Relaxed structures: MnAu8Cu2

In MnAu8Cu2, every Au atom was replaced by Ni or Ag. Each began in the structure of MnAu8Cu2, and the atoms and the lattice relaxed within its symmetry.

MnNi8Cu2 (C2/m), spin-polarized, relaxed in PBEsol:
{"group": "C2/m", "cell": {"a": 12.605, "b": 3.496, "c": 5.523, "beta": 105.23}, "sites": [["Cu", "4i", 0.2268, 0.5, 0.636], ["Mn", "2a", 0, 0, 0], ["Ni", "4i", 0.0448, 0.5, 0.7243], ["Ni", "4i", 0.0892, 0, 0.4523], ["Ni", "4i", 0.1346, 0.5, 0.1776], ["Ni", "4i", 0.182, 0, 0.9096]]}
